Relaxed structures: NbMoPd2Si2

One point defect at a time was put into NbMoPd2Si2: Si vacancy (next to 2 Mo, 3 Nb and 4 Pd); Si-on-Nb antisite; Pd vacancy (site 1 of 2). The perfect cell has 24 atoms. Its lattice was held, and the atoms relaxed.

A neutral Si vacancy (next to 2 Mo, 3 Nb and 4 Pd) in NbMoPd2Si2 (Pmn21), 24-atom cell, relaxed in PBE (Quantum ESPRESSO):
23
Lattice="7.4364 0 0 3.7182 -6.4522 0 -3.7182 0 -7.4826" pbc="T T T"
Pd -1.859 -0.692 -7.012
Pd 1.859 -0.7 -7.007
Si 5.577 -3.156 -6.509
Mo 0.005 -5.062 -6.322
Mo 3.713 -5.062 -6.322
Nb 0.019 -1.764 -4.948
Nb 3.699 -1.764 -4.948
Si 5.577 -6.252 -4.787
Si 1.859 -6.266 -4.735
Pd 1.859 -3.829 -4.366
Pd 5.577 -3.832 -4.197
Pd 3.75 -5.772 -3.23
Pd 7.404 -5.772 -3.23
Si 3.699 -3.317 -2.721
Si 7.456 -3.317 -2.721
Mo 1.859 -1.491 -2.689
Mo 5.577 -1.425 -2.573
Nb 9.296 -4.666 -1.244
Nb 5.577 -4.593 -1.017
Si -0.004 -0.176 -0.973
Si 3.722 -0.176 -0.973
Pd 3.784 -2.605 -0.397
Pd 7.371 -2.605 -0.397

A neutral Si-on-Nb antisite in NbMoPd2Si2 (Pmn21), 24-atom cell, relaxed in PBE (Quantum ESPRESSO):
24
Lattice="7.4364 0 0 3.7182 -6.4522 0 -3.7182 0 -7.4826" pbc="T T T"
Pd -1.81 -0.694 -6.997
Pd 1.81 -0.694 -6.997
Si 1.796 -3.129 -6.492
Si 5.64 -3.129 -6.492
Mo 0 -5.095 -6.44
Mo 3.718 -4.953 -6.332
Nb 3.718 -1.772 -5.046
Si 1.867 -6.315 -4.75
Si 5.569 -6.315 -4.75
Si 0 -1.756 -4.449
Pd 1.772 -3.839 -4.246
Pd 5.665 -3.839 -4.246
Pd 7.436 -5.831 -3.256
Pd 3.718 -5.686 -3.298
Si 3.718 -3.231 -2.846
Si 7.436 -3.417 -2.625
Mo 1.772 -1.43 -2.572
Mo 5.665 -1.43 -2.572
Nb 5.547 -4.683 -1.199
Nb 9.326 -4.683 -1.199
Si 0 -0.187 -1.02
Si 3.718 -0.151 -1.003
Pd 3.718 -2.587 -0.553
Pd 7.436 -2.582 -0.412

A neutral Pd vacancy (site 1 of 2) in NbMoPd2Si2 (Pmn21), 24-atom cell, relaxed in PBE (Quantum ESPRESSO):
23
Lattice="7.4364 0 0 3.7182 -6.4522 0 -3.7182 0 -7.4826" pbc="T T T"
Pd -1.859 -0.623 -6.965
Si 1.859 -3.161 -6.479
Si 5.577 -3.059 -6.493
Mo -0.099 -5.034 -6.356
Mo 3.817 -5.034 -6.356
Si 5.577 -6.252 -4.965
Nb 0.14 -1.733 -4.964
Nb 3.579 -1.733 -4.964
Si 1.859 -6.34 -4.657
Pd 1.859 -3.953 -4.193
Pd 5.577 -3.798 -4.233
Pd 3.794 -5.802 -3.227
Pd 7.361 -5.802 -3.227
Si 3.731 -3.307 -2.756
Si 7.424 -3.307 -2.756
Mo 1.859 -1.466 -2.664
Mo 5.577 -1.371 -2.497
Nb 5.577 -4.692 -1.204
Nb 9.296 -4.716 -1.188
Si -0.14 -0.206 -0.873
Si 3.858 -0.206 -0.873
Pd 3.739 -2.577 -0.458
Pd 7.416 -2.577 -0.458
